Tetragonal La2Y2Ni3O10 from first principles

The starting structure is that of La4Ni3O10 (I4/mmm), with the La on one of its sites replaced by Y.

Method
VASP relaxed the atoms and the lattice in PBE+U, with PBE PAW potentials (O, Ni_pv, Y_sv, La), a 520 eV cutoff, Gaussian smearing of 0.05 eV, U = 6.2 eV on Ni d and 6×6×6 k-points along the computed cell's own vectors. r2SCAN was run once at that geometry, with no U, from the same starting spins. The spins are collinear and spin–orbit coupling is left out, so no moment has an orbital part. An atom's moment is the part within a sphere round it, so the atoms' moments needn't add up to the cell's. In a test, such moments on V to Ni lay typically 0.2 to 0.4 μB from measured ordered moments. In a test, a search of spin orders like the one below ended with antiparallel spins for three in four known antiferromagnets, and with parallel ones for seven in eight ferromagnets.

Computing times, on virtual CPUs of a shared server
Method | k-points | Work | Runs | Total CPU time
PBE+U (VASP) | 6×6×6 | 1 cell of 17 atoms, relaxed | 10 | 10 h
r2SCAN (VASP) | 6×6×6 | 1 cell of 17 atoms, fixed geometry | 1 | 67 min
A total includes any relaxation, mostly from another method's geometry, and further runs for band edges, spin states, other properties or references, whose cells and meshes can differ.

A machine-learned potential finds that the relaxed structure, once disturbed, distorts and gains about 61 meV per atom or more. In a metal, r2SCAN tends to overstate moments. The PBE+U formation energy is against the pure elements, each relaxed by the same method but with no U on Ni. It includes the fitted corrections of Wang et al. (2021) that the Materials Project uses: −0.687 eV for each O and −2.541 eV for each Ni. In a test on known compounds, such values lay typically 0.05 eV per atom from measured enthalpies, and over 0.18 in one case of ten. It doesn't show whether the crystal is stable against other compounds.

Structure
The crystal is tetragonal, I4/mmm (No. 139), with a = 3.819 Å, c = 27.610 Å. These and the sites are of the conventional cell, and the computed one has 17 atoms.

Element | Site | Position | Spin moment in PBE+U (μB) | Spin moment in r2SCAN (μB)
O | 4e | 0, 0, 0.2167 | 0.03 | 0.06
O | 8g | 0, 1/2, 0.1360 | −0.04 | 0.02
O | 4e | 0, 0, 0.0674 | −0.08 | 0.02
O | 4c | 0, 1/2, 0 | −0.06 | 0.00
Ni | 4e | 0, 0, 0.1385 | 1.56 | 1.35
Ni | 2a | 0, 0, 0 | 1.28 | 0.42
Y | 4e | 0, 0, 0.4346 | 0.00 | −0.01
La | 4e | 0, 0, 0.3029 | 0.01 | 0.00

Results
Property | Method and value
Net spin moment of the 17-atom cell | PBE+U gives 4.00 μB, r2SCAN gives 3.37 μB
Formation energy | PBE+U gives −2.614 eV/atom
Volume | PBE+U gives 11.85 Å³ per atom

In PBE+U the state given has parallel spins, and no gap or one of under 0.1 eV. Its spins started with sizes of 1 μB on Ni. The crystal was first relaxed from a start with parallel spins, and two other patterns of signs were then tried at that geometry. The first state is the one given. The nearest other had antiparallel spins that don't cancel, with a net moment of 0.88 μB for this cell, and lay 33 meV per atom of Ni above it. An order that wasn't tried may lie lower. The relaxation kept the symmetry of the atoms and their starting spins. Any distortions of under 0.02 Å were then averaged out. r2SCAN reached another spin state than PBE+U did.